Relaxed structures: Pt4SiGe3

The amount of Ag in Pt4SiGe3 was varied, by putting it in place of one Pt atom (site 3 of 4) in cells of 32, 16 and 8 atoms. In each cell the atoms and the lattice relaxed.

Pt4SiGe3 (Pm), relaxed in r2SCAN (VASP):
{"group": "Pm", "cell": {"a": 5.746, "b": 3.675, "c": 6.103, "beta": 90.16}, "sites": [["Ge", "1a", 0.6869, 0, 0.0856], ["Ge", "1b", 0.3156, 0.5, 0.913], ["Ge", "1b", 0.8138, 0.5, 0.5851], ["Pt", "1a", 0.4911, 0, 0.6836], ["Pt", "1a", 0.9999, 0, 0.8034], ["Pt", "1b", 0.0108, 0.5, 0.205], ["Pt", "1b", 0.4966, 0.5, 0.3083], ["Si", "1a", 0.1854, 0, 0.4161]]}

Ag substituting for Pt (site 3 of 4) in Pt4SiGe3 (Pm), 6.25% Ag, relaxed in r2SCAN (VASP):
32
Lattice="-5.7731 0 -6.1004 5.8089 0 -6.1344 5.791 -7.3381 -0.017" pbc="T T T"
Pt 2.899 -5.504 -10.38
Pt 2.894 -1.751 -10.368
Si 1.096 -3.665 -9.692
Si 1.052 -0.051 -9.659
Ge 4.73 -5.504 -8.695
Ge -1.077 -1.864 -8.662
Ge 4.714 -1.805 -8.679
Pt 8.656 -7.312 -8.054
Pt 2.862 -3.647 -8.102
Pt -2.929 -0.022 -8.085
Pt 5.828 -3.648 -7.37
Pt 0.037 -0.021 -7.353
Pt 0.029 -3.655 -7.287
Ge 1.84 -5.504 -6.703
Ge 7.613 -5.504 -6.658
Ge 1.852 -1.838 -6.653
Ge 4.04 -3.66 -5.663
Ge -1.799 -3.652 -5.57
Ge -1.751 -0.009 -5.646
Ge 3.992 -0.017 -5.587
Pt 5.84 -5.504 -4.851
Pt 0.074 -1.82 -4.871
Pt 5.865 -1.849 -4.888
Pt 0.155 -5.504 -4.835
Pt 2.876 -1.918 -4.251
Ag 2.893 -5.504 -4.19
Si 1.078 -0.004 -3.575
Si 1.034 -3.618 -3.542
Ge 4.772 -5.504 -2.486
Pt 2.847 -3.695 -1.92
Pt 0.011 -0.014 -1.169
Ge 1.834 -1.831 -0.536

Ag substituting for Pt (site 3 of 4) in Pt4SiGe3 (Pm), 6.25% Ag, relaxed in PBEsol (VASP):
32
Lattice="-5.7293 0 -6.0516 5.7661 0 -6.0865 5.7477 -7.3328 -0.0174" pbc="T T T"
Pt 2.857 -5.5 -10.279
Pt 2.851 -1.76 -10.271
Si 1.085 -3.664 -9.63
Si 1.037 -0.052 -9.595
Ge 4.707 -5.5 -8.612
Ge -1.054 -1.859 -8.582
Ge 4.693 -1.807 -8.6
Pt 8.616 -7.309 -8.003
Pt 2.864 -3.645 -8.044
Pt -2.883 -0.021 -8.027
Pt 5.804 -3.65 -7.29
Pt 0.056 -0.016 -7.273
Pt 0.047 -3.653 -7.22
Ge 1.839 -5.5 -6.656
Ge 7.576 -5.5 -6.616
Ge 1.849 -1.835 -6.61
Ge 3.991 -3.664 -5.603
Ge -1.757 -0.002 -5.586
Ge -1.789 -3.653 -5.514
Ge 3.959 -0.013 -5.531
Pt 0.049 -1.817 -4.853
Pt 5.797 -1.849 -4.871
Pt 0.123 -5.5 -4.82
Pt 5.778 -5.5 -4.845
Pt 2.832 -1.906 -4.201
Ag 2.84 -5.5 -4.14
Si 1.066 -0.003 -3.561
Si 1.019 -3.615 -3.525
Ge 4.745 -5.5 -2.471
Pt 2.85 -3.69 -1.917
Pt 0.029 -0.014 -1.151
Ge 1.831 -1.831 -0.54

Ag substituting for Pt (site 3 of 4) in Pt4SiGe3 (Pm), 12.5% Ag, relaxed in r2SCAN (VASP):
16
Lattice="-5.8198 3.6812 0.0279 5.8198 3.6812 -0.0279 0.0294 3.6812 -6.1128" pbc="T T T"
Ge -1.747 7.308 -5.619
Ge 4.073 7.417 -5.646
Pt 0.179 5.522 -4.842
Pt 0.024 9.203 -4.841
Pt -2.935 5.522 -4.236
Ag 2.908 5.522 -4.217
Si 1.031 3.623 -3.54
Si 1.031 7.42 -3.54
Ge -1.085 5.522 -2.563
Ge 4.762 5.522 -2.493
Pt 2.858 3.687 -1.967
Pt -2.961 3.675 -1.94
Pt 0.036 3.695 -1.199
Pt 0.036 7.348 -1.199
Ge 1.836 1.841 -0.578
Ge 1.828 5.522 -0.538

Ag substituting for Pt (site 3 of 4) in Pt4SiGe3 (Pm), 12.5% Ag, relaxed in PBEsol (VASP):
16
Lattice="-5.7794 3.6736 0.0279 5.7794 3.6736 -0.0279 0.0294 3.6736 -6.0635" pbc="T T T"
Ge -1.748 7.296 -5.557
Ge 4.031 7.398 -5.585
Pt 0.154 5.51 -4.825
Pt 0.003 9.184 -4.832
Pt -2.939 5.51 -4.18
Ag 2.861 5.51 -4.168
Si 1.021 3.614 -3.524
Si 1.021 7.407 -3.524
Ge -1.062 5.51 -2.532
Ge 4.735 5.51 -2.473
Pt 2.864 3.68 -1.96
Pt -2.916 3.667 -1.932
Pt 0.051 3.686 -1.175
Pt 0.051 7.335 -1.175
Ge 1.84 1.837 -0.579
Ge 1.827 5.51 -0.542

Ag substituting for Pt (site 3 of 4) in Pt4SiGe3 (Pm), 25% Ag, relaxed in r2SCAN (VASP):
8
Lattice="0 -3.6923 0 -5.8606 0 0.0579 0.0604 0 -6.1787" pbc="T T T"
Ge -1.686 0 -5.711
Pt -5.71 -1.846 -4.818
Ag -2.931 -1.846 -4.241
Si -4.874 0 -3.484
Ge -1.065 -1.846 -2.514
Pt -2.986 0 -1.974
Pt -5.793 0 -1.149
Ge -4.016 -1.846 -0.535

Ag substituting for Pt (site 3 of 4) in Pt4SiGe3 (Pm), 25% Ag, relaxed in PBEsol (VASP):
8
Lattice="0 -3.6831 0 -5.8176 0 0.0572 0.0598 0 -6.1166" pbc="T T T"
Ge -1.696 0 -5.632
Pt -5.688 -1.842 -4.8
Ag -2.937 -1.842 -4.178
Si -4.84 0 -3.463
Ge -1.047 -1.842 -2.487
Pt -2.937 0 -1.964
Pt -5.738 0 -1.12
Ge -3.966 -1.842 -0.535
